Computed properties of Mo2Ru3Al (P4/mmm)

Mo2Ru3Al was derived from Ti2Ru3Al (P4/mmm) by replacing Ti by Mo.

Method
Our DFT code relaxed the cell in r2SCAN, with our DFT code's soft PAW datasets, plane waves to 500 eV, Gaussian smearing of 0.1 eV. A copy was also relaxed with the hybrid HSE06 (our DFT code).

Computing times, on virtual CPUs of a shared AMD EPYC server
Method | k-points | One run
r2SCAN (our DFT code) | 13×13×4 | 46 s on 1 CPU
mBEEF (VASP) | 13×13×4 | not given
MS2 (VASP) | 13×13×4 | not given
HSE06 (our DFT code) | 11×11×3 | 40 s on 4 CPUs
HSE12s+SOC (our DFT code) | 11×11×3 | 2.8 min on 12 CPUs
One run is the wall time to compute the 6-atom cell from scratch, at fixed geometry with those k-points, plus any analysis of its bands, orbitals and charges, which differs between methods.

The plasma energy is the unscreened one, from the bands' slopes on the Fermi surface, which was sampled on a fine grid of its own, and not on the k-mesh. It is not the plasmon's energy, which is shifted by transitions between bands. Among metals that have been measured, Drude fits to optical data mostly come within 10% of such values for simple and noble metals. They are up to about 40% lower for transition metals and their compounds, and lower still for strongly correlated ones. The mean over directions is a root mean square, and can be far from the value in any one direction: here the values in the basal plane and along c differ by a factor of up to 1.6. The product ρλ of resistivity and mean free path follows from the Fermi surface alone, which was sampled on a fine grid of its own, and not on the k-mesh. It assumes one mean free path λ for all electrons, and gives neither ρ nor λ by itself. The smaller it is, the less resistivity a thin film's or wire's surfaces add. As a guide to real films it is rough: among metals that have been measured, fits to resistivity against thickness match it for some, and are larger for most, at times tenfold. The mean over directions is a harmonic one, and can be far from the value in any one direction: here the values in the basal plane and along c differ by a factor of up to 2.8. HSE06 tends to make a metal's bands too wide and its moments too large, so a GGA is often nearer to measurement.

Structure
The crystal is tetragonal (P4/mmm). Its primitive cell in fractional coordinates:
a, b, c = 2.895, 2.895, 10.14 Å; α, β, γ = 90°, 90°, 90°
Al 0 0 0.5
Mo 0 0 0.1789
Mo 0 0 0.8211
Ru 0.5 0.5 0
Ru 0.5 0.5 0.3454
Ru 0.5 0.5 0.6546

Properties
Formation energy (eV/atom): r2SCAN gives −0.207, HSE06 gives −0.242
Volume per atom (Å³): r2SCAN gives 14.16, HSE06 gives 13.93
Drude plasma energy (mean over directions), in eV: r2SCAN gives 6.57
Resistivity times mean free path, ρλ (mean over directions), in 10⁻¹⁶ Ω m²: r2SCAN gives 6.50

It has no band gap in r2SCAN, and the states at the Fermi level are mainly Ru d and Mo d. It has none in HSE06 or HSE12s+SOC either. The machine-learned potential SevenNet-l3i5 has no result, as it relaxes the crystal to another structure.

Stability
At 0 K, PBEsol in our DFT code finds an imaginary vibration in a supercell of 300 atoms, which may only come from too few k-points, though HSE06 finds no imaginary vibration at the zone centre.